Relaxed structures: LaAgBiSb

In LaAgBiSb, every Ag atom was replaced by Mg or Pd. Each began in the structure of LaAgBiSb, and the atoms and the lattice relaxed within its symmetry.

LaPdBiSb (P4/nmm), held on the lattice of LaAgBiSb, relaxed in PBE:
{"group": "P4/nmm", "origin": 2, "cell": {"a": 4.53, "c": 10.883}, "sites": [["Bi", "2b", 0.25, 0.75, 0.5], ["La", "2c", 0.25, 0.25, 0.2379], ["Pd", "2a", 0.25, 0.75, 0], ["Sb", "2c", 0.25, 0.25, 0.8597]]}
